Relaxed structures: WNbO4

Biaxial strain was applied to WNbO4 in the (001) plane. Positive strain is tensile. Indices refer to the conventional cell of the ordered crystal (Cmmm). On the tetragonal axes of the simpler crystal in which Nb and W aren't told apart, (001) is of the type {001}. The atoms and the rest of the lattice relaxed, so that the only stress is the imposed one.

WNbO4 (Cmmm), +1.5% biaxial strain in the (001) plane, relaxed in PBEsol:
{"group": "Cmmm", "cell": {"a": 7.082, "b": 7.143, "c": 2.733}, "sites": [["Nb", "2a", 0, 0, 0], ["O", "4h", 0.2218, 0, 0.5], ["O", "4i", 0, 0.2882, 0], ["W", "2c", 0, 0.5, 0.5]]}

WNbO4 (Cmmm), +3% biaxial strain in the (001) plane, relaxed in PBEsol:
{"group": "Cmmm", "cell": {"a": 7.187, "b": 7.249, "c": 2.71}, "sites": [["Nb", "2a", 0, 0, 0], ["O", "4h", 0.2227, 0, 0.5], ["O", "4i", 0, 0.2886, 0], ["W", "2c", 0, 0.5, 0.5]]}

WNbO4 (Cmmm), +4.5% biaxial strain in the (001) plane, relaxed in PBEsol:
{"group": "Cmmm", "cell": {"a": 7.291, "b": 7.354, "c": 2.691}, "sites": [["Nb", "2a", 0, 0, 0], ["O", "4h", 0.223, 0, 0.5], ["O", "4i", 0, 0.2897, 0], ["W", "2c", 0, 0.5, 0.5]]}

WNbO4 (Cmmm), +4.5% biaxial strain in the (001) plane, other dimensions held, relaxed in PBEsol:
{"group": "Cmmm", "cell": {"a": 7.291, "b": 7.354, "c": 2.762}, "sites": [["Nb", "2a", 0, 0, 0], ["O", "4h", 0.2217, 0, 0.5], ["O", "4i", 0, 0.2918, 0], ["W", "2c", 0, 0.5, 0.5]]}
